Crystal record: LaBr2I (Cmcm)

The starting structure is a calculated one, made by putting other elements into a structure from the Materials Project or the Crystallography Open Database and relaxing it with the learned potential PET-OMat.

Method
Structure relaxed by PBEsol in our DFT code. Also run on that structure: G0W0@HSE06 (VASP).

Computing times, on virtual CPUs of a shared AMD EPYC server
Method | k-points | One run
PBEsol (our DFT code) | 6×6×3 | 26 s on 1 CPU
r2SCAN (VASP) | 6×6×3 | not given
HSE06 (our DFT code) | 4×4×2 | 52 s on 2 CPUs
HISS (our DFT code) | 4×4×2 | 53 s on 2 CPUs
G0W0@HSE06 (VASP) | 3×3×1 | not given
evGW0@r2SCAN (VASP) | 3×3×1 | not given
G0W0+BSE (VASP) | 5×5×3 | not given
One run is the wall time to compute the 8-atom cell from scratch, at fixed geometry with those k-points, plus any analysis of its bands, orbitals and charges, which differs between methods. Semilocal runs correct the energies, forces and stresses of HSE06 (our DFT code) and HISS (our DFT code) for a coarse k-mesh, and a single run's time leaves them out. The time of a method with +BSE in its name includes its semilocal bands and screening, but not the run whose gap it borrows.

The G0W0@HSE06 k-mesh misses a band edge, which was reached by a step of 0.08 eV along the PBEsol bands. Spin-orbit coupling is left out of the properties listed below, though the crystal holds I. The formation energy's elemental references include the Br2 molecule and the I2 molecule.

Structure
The crystal is orthorhombic (Cmcm). Its primitive cell in POSCAR format:
LaBr2I
1.0
2.1549 -6.5529 0
2.1549 6.5529 0
0 0 9.2193
Br I La
4 2 2
Direct
0.8468 0.1532 0.5656
0.1532 0.8468 0.4344
0.1532 0.8468 0.0656
0.8468 0.1532 0.9344
0.4318 0.5682 0.25
0.5682 0.4318 0.75
0.7538 0.2462 0.25
0.2462 0.7538 0.75

Properties
Method | Band gap (eV) | Formation energy (eV/atom) | Volume per atom (Å³) | Mean static permittivity
PBEsol | 2.20 | −2.042 | 32.55 | 9.7
G0W0@HSE06 | 4.11 | n/a | n/a | n/a

In PBEsol the gap is indirect; the valence edge is mainly I p and Br p; the conduction edge is mainly La d. The self-consistent evGW0@r2SCAN in the program VASP gives a band gap of 5.01 eV. The hybrid HSE06 in our DFT code disagrees on the volume per atom, giving 37.94 Å³. The hybrid HISS in our DFT code disagrees on the volume per atom, giving 36.27 Å³. PBEsol in the program GPAW has no result, as it didn't converge within the allowed steps. LDA in the program GPAW has no result, as it didn't converge within the allowed steps.

Stability
At 0 K, PBEsol finds no imaginary vibration at the zone centre.